Relaxed structures: Ga2O3

The amount of N in Ga2O3 was varied, by putting it in place of one O atom (site 3 of 3) in cells of 30, 20 and 10 atoms. In each cell the atoms and the lattice relaxed.

N substituting for O (site 3 of 3) in Ga2O3 (C2/m), 5.56% N, spin-polarized, relaxed in PBEsol (VASP):
30
Lattice="1.393 -5.6534 3.0542 -6.8705 2.8409 1.528 -5.4771 -2.8135 -4.5825" pbc="T T T"
O -5.158 -4.274 -3.061
Ga -7.662 -1.946 -3.053
O -6.751 -6.259 -1.531
Ga -6.166 -4.476 -1.53
O -7.436 -3.14 -1.512
O -3.523 -2.488 -1.507
Ga -4.785 -1.152 -1.527
Ga -10.154 -0.837 -1.508
O -8.144 -0.603 -1.521
O -4.428 -6.979 0.008
N -9.048 -5.331 -0.004
O -5.155 -4.278 -0.001
Ga -10.287 -3.919 -0.003
Ga -3.299 -3.687 -0.002
O -1.289 -3.453 -0.003
O -9.673 -2.153 -0.003
Ga -7.65 -1.925 0.002
Ga -0.702 -1.674 0
O -5.797 -1.348 0.004
O -1.943 -0.314 -0.004
O -6.547 1.369 0.007
O -2.789 -5.026 1.527
Ga -0.787 -4.782 1.523
Ga -6.161 -4.475 1.529
O -7.439 -3.142 1.516
O -3.519 -2.51 1.51
Ga -4.771 -1.162 1.529
O -4.16 0.598 1.53
Ga -3.278 -3.697 3.039
O -5.82 -1.327 3.042

N substituting for O (site 3 of 3) in Ga2O3 (C2/m), 8.33% N, spin-polarized, relaxed in PBEsol (VASP):
20
Lattice="0.0004 0.0007 -6.1161 5.4867 2.8081 1.5284 1.4027 -5.6574 -3.0575" pbc="T T T"
O 4.934 -3.177 -7.661
O 1.05 -4.179 -7.64
Ga 2.095 -4.011 -6.119
O 2.718 -2.25 -6.119
Ga 4.694 -1.988 -6.117
O 1.062 -4.162 -4.591
O 4.935 -3.175 -4.572
Ga 2.202 -0.873 -4.575
O 4.21 -0.643 -4.588
Ga 4.799 1.136 -4.588
Ga 2.073 -3.95 -3.054
O 2.691 -2.184 -3.055
Ga 4.713 -1.961 -3.058
O 1.956 0.312 -3.059
O 5.81 1.346 -3.063
Ga 2.205 -0.871 -1.541
O 4.219 -0.637 -1.529
Ga 4.805 1.148 -1.529
N 1.911 0.295 0.001
O 5.817 1.339 0.004

N substituting for O (site 3 of 3) in Ga2O3 (C2/m), 16.7% N, spin-polarized, relaxed in PBEsol (VASP):
10
Lattice="0 0 3.0715 1.4387 -5.6606 0 5.5109 2.7807 -1.5357" pbc="T T T"
Ga 2.089 -3.984 0
O 2.747 -2.236 0
Ga 4.738 -2.01 0
O 6.562 -1.373 0
N 1.913 0.287 0
O 5.856 1.325 0
O 4.99 -3.219 1.536
Ga 2.252 -0.865 1.536
O 4.261 -0.663 1.536
Ga 4.851 1.12 1.536
